Relaxed structures: Al5AsSb4

A uniaxial stress strained Al5AsSb4 along [1-100]. Positive strain is tensile. Indices refer to the conventional cell of the ordered crystal (R3m). On the cubic axes of the simpler crystal in which As and Sb aren't told apart, [1-100] is of the type <211>. The atoms and the rest of the lattice relaxed, so that the only stress is the imposed one.

Al5AsSb4 (R3m), relaxed in HSE06 (our DFT code):
{"group": "R3m", "cell": {"a": 4.295, "c": 52.642}, "sites": [["Al", "3a", 0, 0, 0.0031], ["Al", "3a", 0, 0, 0.2], ["Al", "3a", 0, 0, 0.3968], ["Al", "3a", 0, 0, 0.6015], ["Al", "3a", 0, 0, 0.7984], ["As", "3a", 0, 0, 0.3499], ["Sb", "3a", 0, 0, 0.1493], ["Sb", "3a", 0, 0, 0.5508], ["Sb", "3a", 0, 0, 0.7478], ["Sb", "3a", 0, 0, 0.9524]]}

Al5AsSb4 (R3m), relaxed in LDA (VASP):
{"group": "R3m", "cell": {"a": 4.27, "c": 52.245}, "sites": [["Al", "3a", 0, 0, 0.0032], ["Al", "3a", 0, 0, 0.2], ["Al", "3a", 0, 0, 0.3967], ["Al", "3a", 0, 0, 0.6016], ["Al", "3a", 0, 0, 0.7984], ["As", "3a", 0, 0, 0.3498], ["Sb", "3a", 0, 0, 0.1493], ["Sb", "3a", 0, 0, 0.5509], ["Sb", "3a", 0, 0, 0.7477], ["Sb", "3a", 0, 0, 0.9525]]}

Al5AsSb4 (R3m), +1% uniaxial strain along [1-100], relaxed in HSE06 (our DFT code):
{"group": "Cm", "cell": {"a": 7.514, "b": 4.282, "c": 17.703, "beta": 98.34}, "sites": [["Al", "2a", 0.1026, 0.5, 0.8093], ["Al", "2a", 0.2009, 0, 0.6045], ["Al", "2a", 0.2994, 0.5, 0.3999], ["Al", "2a", 0.3978, 0, 0.1954], ["Al", "2a", 0.497, 0.5, 0.9908], ["As", "2a", 0.1507, 0.5, 0.9504], ["Sb", "2a", 0.0481, 0, 0.1431], ["Sb", "2a", 0.2528, 0, 0.7567], ["Sb", "2a", 0.3512, 0.5, 0.5522], ["Sb", "2a", 0.4497, 0, 0.3476]]}

Al5AsSb4 (R3m), +1% uniaxial strain along [1-100], relaxed in PBEsol (our DFT code):
{"group": "Cm", "cell": {"a": 7.504, "b": 4.276, "c": 17.648, "beta": 98.38}, "sites": [["Al", "2a", 0.1026, 0.5, 0.8095], ["Al", "2a", 0.2009, 0, 0.6046], ["Al", "2a", 0.2993, 0.5, 0.3998], ["Al", "2a", 0.3976, 0, 0.1952], ["Al", "2a", 0.4968, 0.5, 0.9904], ["As", "2a", 0.1509, 0.5, 0.9508], ["Sb", "2a", 0.048, 0, 0.1429], ["Sb", "2a", 0.2529, 0, 0.7569], ["Sb", "2a", 0.3513, 0.5, 0.5523], ["Sb", "2a", 0.4497, 0, 0.3476]]}

Al5AsSb4 (R3m), +1% uniaxial strain along [1-100], relaxed in r2SCAN (our DFT code):
{"group": "Cm", "cell": {"a": 7.524, "b": 4.288, "c": 17.709, "beta": 98.36}, "sites": [["Al", "2a", 0.1026, 0.5, 0.8094], ["Al", "2a", 0.201, 0, 0.6046], ["Al", "2a", 0.2994, 0.5, 0.3999], ["Al", "2a", 0.3977, 0, 0.1953], ["Al", "2a", 0.497, 0.5, 0.9906], ["As", "2a", 0.1506, 0.5, 0.9504], ["Sb", "2a", 0.048, 0, 0.1431], ["Sb", "2a", 0.2528, 0, 0.7569], ["Sb", "2a", 0.3512, 0.5, 0.5523], ["Sb", "2a", 0.4497, 0, 0.3476]]}

Al5AsSb4 (R3m), +1% uniaxial strain along [1-100], relaxed in LDA (VASP):
{"group": "Cm", "cell": {"a": 7.47, "b": 4.256, "c": 17.568, "beta": 98.38}, "sites": [["Al", "2a", 0.1027, 0.5, 0.8096], ["Al", "2a", 0.201, 0, 0.6046], ["Al", "2a", 0.2993, 0.5, 0.3998], ["Al", "2a", 0.3976, 0, 0.1951], ["Al", "2a", 0.4968, 0.5, 0.9903], ["As", "2a", 0.1509, 0.5, 0.9508], ["Sb", "2a", 0.0479, 0, 0.1428], ["Sb", "2a", 0.2529, 0, 0.757], ["Sb", "2a", 0.3513, 0.5, 0.5523], ["Sb", "2a", 0.4496, 0, 0.3476]]}

Al5AsSb4 (R3m), +2% uniaxial strain along [1-100], relaxed in HSE06 (our DFT code):
{"group": "Cm", "cell": {"a": 7.588, "b": 4.27, "c": 17.683, "beta": 98.63}, "sites": [["Al", "2a", 0.102, 0.5, 0.8091], ["Al", "2a", 0.2003, 0, 0.6043], ["Al", "2a", 0.2988, 0.5, 0.3998], ["Al", "2a", 0.3971, 0, 0.1952], ["Al", "2a", 0.497, 0.5, 0.9907], ["As", "2a", 0.1512, 0.5, 0.9505], ["Sb", "2a", 0.0485, 0, 0.1433], ["Sb", "2a", 0.2533, 0, 0.7569], ["Sb", "2a", 0.3517, 0.5, 0.5524], ["Sb", "2a", 0.4502, 0, 0.3478]]}

Al5AsSb4 (R3m), +2% uniaxial strain along [1-100], relaxed in PBEsol (our DFT code):
{"group": "Cm", "cell": {"a": 7.579, "b": 4.264, "c": 17.627, "beta": 98.68}, "sites": [["Al", "2a", 0.1021, 0.5, 0.8093], ["Al", "2a", 0.2003, 0, 0.6044], ["Al", "2a", 0.2987, 0.5, 0.3997], ["Al", "2a", 0.3969, 0, 0.195], ["Al", "2a", 0.4969, 0.5, 0.9903], ["As", "2a", 0.1514, 0.5, 0.9509], ["Sb", "2a", 0.0484, 0, 0.1432], ["Sb", "2a", 0.2534, 0, 0.7571], ["Sb", "2a", 0.3518, 0.5, 0.5524], ["Sb", "2a", 0.4502, 0, 0.3478]]}

Al5AsSb4 (R3m), +2% uniaxial strain along [1-100], relaxed in r2SCAN (our DFT code):
{"group": "Cm", "cell": {"a": 7.599, "b": 4.276, "c": 17.689, "beta": 98.65}, "sites": [["Al", "2a", 0.1021, 0.5, 0.8093], ["Al", "2a", 0.2003, 0, 0.6044], ["Al", "2a", 0.2988, 0.5, 0.3997], ["Al", "2a", 0.3971, 0, 0.1951], ["Al", "2a", 0.4971, 0.5, 0.9905], ["As", "2a", 0.1511, 0.5, 0.9505], ["Sb", "2a", 0.0484, 0, 0.1433], ["Sb", "2a", 0.2533, 0, 0.757], ["Sb", "2a", 0.3517, 0.5, 0.5524], ["Sb", "2a", 0.4501, 0, 0.3478]]}

Al5AsSb4 (R3m), +2% uniaxial strain along [1-100], relaxed in LDA (VASP):
{"group": "Cm", "cell": {"a": 7.544, "b": 4.243, "c": 17.546, "beta": 98.69}, "sites": [["Al", "2a", 0.1021, 0.5, 0.8094], ["Al", "2a", 0.2003, 0, 0.6044], ["Al", "2a", 0.2986, 0.5, 0.3997], ["Al", "2a", 0.3968, 0, 0.1949], ["Al", "2a", 0.4968, 0.5, 0.9901], ["As", "2a", 0.1515, 0.5, 0.9509], ["Sb", "2a", 0.0483, 0, 0.1431], ["Sb", "2a", 0.2535, 0, 0.7572], ["Sb", "2a", 0.3518, 0.5, 0.5525], ["Sb", "2a", 0.4501, 0, 0.3477]]}

Al5AsSb4 (R3m), +3% uniaxial strain along [1-100], relaxed in HSE06 (our DFT code):
{"group": "Cm", "cell": {"a": 7.663, "b": 4.259, "c": 17.662, "beta": 98.9}, "sites": [["Al", "2a", 0.1015, 0.5, 0.8089], ["Al", "2a", 0.1998, 0, 0.6041], ["Al", "2a", 0.2982, 0.5, 0.3996], ["Al", "2a", 0.3964, 0, 0.1951], ["Al", "2a", 0.4972, 0.5, 0.9906], ["As", "2a", 0.1516, 0.5, 0.9506], ["Sb", "2a", 0.0489, 0, 0.1436], ["Sb", "2a", 0.2537, 0, 0.757], ["Sb", "2a", 0.3522, 0.5, 0.5525], ["Sb", "2a", 0.4506, 0, 0.348]]}

Al5AsSb4 (R3m), +3% uniaxial strain along [1-100], relaxed in PBEsol (our DFT code):
{"group": "Cm", "cell": {"a": 7.653, "b": 4.252, "c": 17.603, "beta": 98.97}, "sites": [["Al", "2a", 0.1016, 0.5, 0.8091], ["Al", "2a", 0.1997, 0, 0.6042], ["Al", "2a", 0.2981, 0.5, 0.3995], ["Al", "2a", 0.3962, 0, 0.1948], ["Al", "2a", 0.497, 0.5, 0.9901], ["As", "2a", 0.152, 0.5, 0.951], ["Sb", "2a", 0.0487, 0, 0.1434], ["Sb", "2a", 0.2539, 0, 0.7573], ["Sb", "2a", 0.3522, 0.5, 0.5526], ["Sb", "2a", 0.4506, 0, 0.348]]}

Al5AsSb4 (R3m), +3% uniaxial strain along [1-100], relaxed in r2SCAN (our DFT code):
{"group": "Cm", "cell": {"a": 7.673, "b": 4.265, "c": 17.668, "beta": 98.92}, "sites": [["Al", "2a", 0.1015, 0.5, 0.8091], ["Al", "2a", 0.1998, 0, 0.6042], ["Al", "2a", 0.2982, 0.5, 0.3995], ["Al", "2a", 0.3964, 0, 0.1949], ["Al", "2a", 0.4973, 0.5, 0.9904], ["As", "2a", 0.1515, 0.5, 0.9506], ["Sb", "2a", 0.0488, 0, 0.1435], ["Sb", "2a", 0.2537, 0, 0.7572], ["Sb", "2a", 0.3521, 0.5, 0.5526], ["Sb", "2a", 0.4506, 0, 0.348]]}

Al5AsSb4 (R3m), +3% uniaxial strain along [1-100], relaxed in LDA (VASP):
{"group": "Cm", "cell": {"a": 7.618, "b": 4.232, "c": 17.522, "beta": 98.98}, "sites": [["Al", "2a", 0.1016, 0.5, 0.8092], ["Al", "2a", 0.1997, 0, 0.6042], ["Al", "2a", 0.298, 0.5, 0.3995], ["Al", "2a", 0.3961, 0, 0.1948], ["Al", "2a", 0.4969, 0.5, 0.99], ["As", "2a", 0.152, 0.5, 0.9511], ["Sb", "2a", 0.0487, 0, 0.1433], ["Sb", "2a", 0.254, 0, 0.7573], ["Sb", "2a", 0.3523, 0.5, 0.5526], ["Sb", "2a", 0.4506, 0, 0.3479]]}

Al5AsSb4 (R3m), +3% uniaxial strain along [1-100], other dimensions held, relaxed in HSE06 (our DFT code):
{"group": "Cm", "cell": {"a": 7.663, "b": 4.295, "c": 17.732, "beta": 98.28}, "sites": [["Al", "2a", 0.003, 0, 0.0093], ["Al", "2a", 0.1035, 0.5, 0.8048], ["Al", "2a", 0.2017, 0, 0.6004], ["Al", "2a", 0.3001, 0.5, 0.3958], ["Al", "2a", 0.3982, 0, 0.1911], ["As", "2a", 0.3489, 0, 0.0497], ["Sb", "2a", 0.0495, 0.5, 0.652], ["Sb", "2a", 0.1479, 0, 0.4475], ["Sb", "2a", 0.2461, 0.5, 0.243], ["Sb", "2a", 0.4512, 0.5, 0.8564]]}

Al5AsSb4 (R3m), +3% uniaxial strain along [1-100], other dimensions held, relaxed in PBEsol (our DFT code):
{"group": "Cm", "cell": {"a": 7.653, "b": 4.29, "c": 17.679, "beta": 98.3}, "sites": [["Al", "2a", 0.0032, 0, 0.0097], ["Al", "2a", 0.1037, 0.5, 0.805], ["Al", "2a", 0.2018, 0, 0.6004], ["Al", "2a", 0.3001, 0.5, 0.3958], ["Al", "2a", 0.3981, 0, 0.1909], ["As", "2a", 0.3486, 0, 0.0493], ["Sb", "2a", 0.0495, 0.5, 0.652], ["Sb", "2a", 0.1477, 0, 0.4474], ["Sb", "2a", 0.2459, 0.5, 0.2428], ["Sb", "2a", 0.4514, 0.5, 0.8566]]}

Al5AsSb4 (R3m), +3% uniaxial strain along [1-100], other dimensions held, relaxed in r2SCAN (our DFT code):
{"group": "Cm", "cell": {"a": 7.673, "b": 4.301, "c": 17.738, "beta": 98.29}, "sites": [["Al", "2a", 0.0029, 0, 0.0094], ["Al", "2a", 0.1035, 0.5, 0.805], ["Al", "2a", 0.2017, 0, 0.6004], ["Al", "2a", 0.3, 0.5, 0.3958], ["Al", "2a", 0.3981, 0, 0.191], ["As", "2a", 0.349, 0, 0.0496], ["Sb", "2a", 0.0495, 0.5, 0.652], ["Sb", "2a", 0.1479, 0, 0.4474], ["Sb", "2a", 0.2461, 0.5, 0.2429], ["Sb", "2a", 0.4513, 0.5, 0.8565]]}

Al5AsSb4 (R3m), +3% uniaxial strain along [1-100], other dimensions held, relaxed in LDA (VASP):
{"group": "Cm", "cell": {"a": 7.618, "b": 4.27, "c": 17.599, "beta": 98.3}, "sites": [["Al", "2a", 0.0033, 0, 0.0098], ["Al", "2a", 0.1037, 0.5, 0.8051], ["Al", "2a", 0.2018, 0, 0.6004], ["Al", "2a", 0.3001, 0.5, 0.3957], ["Al", "2a", 0.398, 0, 0.1908], ["As", "2a", 0.3487, 0, 0.0492], ["Sb", "2a", 0.0494, 0.5, 0.6521], ["Sb", "2a", 0.1477, 0, 0.4474], ["Sb", "2a", 0.2458, 0.5, 0.2428], ["Sb", "2a", 0.4513, 0.5, 0.8567]]}
